Cr8Co6PdPt (P2/m)

Cr8Co6PdPt was derived from Ti4Co3Pt (R-3m) by replacing 50% of the Pt by Pd in an ordered pattern, then replacing Ti by Cr.

Method
We optimised the atoms and lattice with plane-wave r2SCAN, keeping the symmetry. For comparison we relaxed it with PBEsol and the machine-learned potential SevenNet-l3i5.

Computing times, on virtual CPUs of a shared AMD EPYC server
Method | k-points | One run
r2SCAN | 7×4×4 | 2.4 min on 2 CPUs
PBEsol | 7×4×4 | 1.8 min on 2 CPUs
r2SCAN (second run) | 7×4×4 | 91 s on 2 CPUs
SevenNet-l3i5 | n/a | under 1 s on 1 CPU
PBEsol+DMFT (w2dynamics) | 8×6×6 | not given
One run is the wall time to compute the 16-atom cell from scratch, at fixed geometry with those k-points, plus any analysis of its bands, orbitals and charges, which differs between methods. DMFT's k-points and times are for primitive cells, which can have fewer atoms, and one run covers its bands and all the iterations of its loop.

r2SCAN tends to overstate a metal's moments. The spins were started parallel, and another order may lie lower.

Structure
The crystal is monoclinic (P2/m). Its primitive cell in POSCAR format:
Cr8Co6PdPt
1.0
2.0543 3.5582 0
-2.0538 1.1857 6.7339
6.1642 -3.5589 0.0013
Cr Co Pd Pt
8 6 1 1
Direct
0 0.3598 0.1206
0.5 0.3604 0.6195
0.5 0.6396 0.3805
0 0.6402 0.8794
0.5 0.1133 0.871
0 0.113 0.371
0 0.887 0.629
0.5 0.8867 0.129
0 0 0
0.5 0 0.5
0 0.7529 0.2509
0.5 0.7532 0.7511
0.5 0.2468 0.2489
0 0.2471 0.7491
0 0.5 0.5
0.5 0.5 0

Properties
Method | Formation energy (eV/atom) | Spin moment per atom (μB) | Volume per atom (Å³) | Bulk modulus (GPa)
r2SCAN | 0.149 | 1.64 | 12.31 | 212
PBEsol | 0.237 | 1.55 | 11.91 | 219
SevenNet-l3i5 | 0.032 | n/a | 12.28 | n/a

It has no band gap in r2SCAN, and the states at the Fermi level are mainly Cr d. The hybrid HSE06 in a DFT program has no result, as its electronic state failed the program's own checks. Dynamical mean-field theory (PBEsol+DMFT in w2dynamics; U = 7.3 eV and J = 0.88 eV on Co d; U = 4.5 eV and J = 0.7 eV on Cr d; U = 5.1 eV and J = 0.7 eV on Pd d) describes the paramagnet at 600 K. Such results depend on U and J. The paramagnet is a bad metal, in which d electrons of Cr scatter too strongly to form quasiparticles, so it has no mass enhancement. It has unscreened d moments of up to 3.3 μB.

Stability
At 0 K, SevenNet-l3i5 finds it unstable, with imaginary vibration at the zone centre (down to 32i cm⁻¹). In r2SCAN it is unstable against its elements.